Relaxed structures: TaCrIr6

In TaCrIr6, every Ta atom was replaced by Zr, Mo or W. Each began in the structure of TaCrIr6, and the atoms and the lattice relaxed within its symmetry.

WCrIr6 (P4/mmm), spin-polarized, relaxed in PBEsol (VASP):
{"group": "P4/mmm", "cell": {"a": 5.407, "c": 3.825}, "sites": [["Cr", "1c", 0.5, 0.5, 0], ["Ir", "2f", 0, 0.5, 0], ["Ir", "4k", 0.2513, 0.2513, 0.5], ["W", "1a", 0, 0, 0]]}

ZrCrIr6 (P4/mmm), held on the lattice of TaCrIr6, spin-polarized, relaxed in r2SCAN (VASP):
{"group": "P4/mmm", "cell": {"a": 5.469, "c": 3.857}, "sites": [["Cr", "1c", 0.5, 0.5, 0], ["Ir", "2f", 0, 0.5, 0], ["Ir", "4k", 0.2603, 0.2603, 0.5], ["Zr", "1a", 0, 0, 0]]}

ZrCrIr6 (P4/mmm), held on the lattice of TaCrIr6, spin-polarized, relaxed in PBEsol (VASP):
{"group": "P4/mmm", "cell": {"a": 5.434, "c": 3.825}, "sites": [["Cr", "1c", 0.5, 0.5, 0], ["Ir", "2f", 0, 0.5, 0], ["Ir", "4k", 0.2612, 0.2612, 0.5], ["Zr", "1a", 0, 0, 0]]}
